ScInCrF6 (C2)

The starting structure is a calculated one from the Alexandria database (agm005097379).

The geometry is from HSE06 (our DFT code, 420 eV cutoff) under symmetry constraints. Single-point runs followed with local-orbital PBEsol+U (SIESTA; U = 3.5 eV on Cr 3d). Values from r2SCAN (our DFT code) and the machine-learned potential SevenNet-l3i5 follow a separate relaxation.

Computing times, on virtual CPUs of a shared Intel Xeon server
Method | k-points | One run
HSE06 (our DFT code) | 5×5×5 | 2.3 min on 4 CPUs
r2SCAN (our DFT code) | 5×5×5 | 2.5 min on 1 CPU
PBEsol+U (SIESTA) | 5×5×5 | not given
r2SCAN+rVV10 (our DFT code) | 5×5×5 | 2.3 min on 2 CPUs
TASK (VASP) | 5×5×5 | not given
SevenNet-l3i5 | n/a | under 1 s on 1 CPU
PBEsol+DMFT (w2dynamics) | 8×8×6 | not given
One run is the wall time to compute the 9-atom cell from scratch, at fixed geometry with those k-points, plus any analysis of its bands, orbitals and charges, which differs between methods. DMFT's k-points and times are for primitive cells, which can have fewer atoms, and one run covers its bands and all the iterations of its loop.

Bulk ScInCrF6 was computed with parallel spins. At its relaxed geometry under PBEsol, the lower of two antiparallel starts ends within 15 meV per magnetic atom, so the true order is left open.

Monoclinic, C2 (No. 5), with a = 5.847 Å, b = 9.513 Å, c = 5.975 Å, β = 91.1°
F 4c (0.123, 0.172, 0.175), 4c (0.143, 0.866, 0.216), 4c (0.195, 0.477, 0.156)
Sc 2a (0, 0.999, 0)
Cr 2a (0, 0.334, 0)
In 2b (0, 0.684, 1/2)

Sc has 6 F at 1.98 to 2.07 Å; Cr has 6 F at 1.99 to 2.49 Å; In has 6 F at 2.57 to 3.08 Å.

Property | Method and value
Band gap (eV) | HSE06 gives 4.04, r2SCAN gives 1.95, PBEsol+U gives 2.97
Formation energy (eV/atom) | HSE06 gives −3.133, r2SCAN gives −3.133
Spin moment per atom (μB) | HSE06 gives 0.44, r2SCAN gives 0.44, PBEsol+U gives 0.44
Volume per atom (Å³) | HSE06 gives 18.46, r2SCAN gives 17.70, SevenNet-l3i5 gives 18.47
Bulk modulus (GPa) | SevenNet-l3i5 gives 27
Shear modulus (GPa) | SevenNet-l3i5 gives 11
Debye temperature from elasticity (K) | SevenNet-l3i5 gives 228

Dynamical mean-field theory (PBEsol+DMFT in w2dynamics; U = 5.7 eV and J = 0.7 eV on Cr d; a static U of 12 eV on F p) describes the paramagnet at 600 K. Such results depend on U and J, and a gap is typically 0.6 eV off. The paramagnet is an insulator, whose states are 30% Cr d just below the gap and 1% just above. It has a gap of about 3.4 eV and unscreened d moments of up to 3.9 μB.

At 0 K, PBEsol in our DFT code finds no imaginary vibration at the zone centre.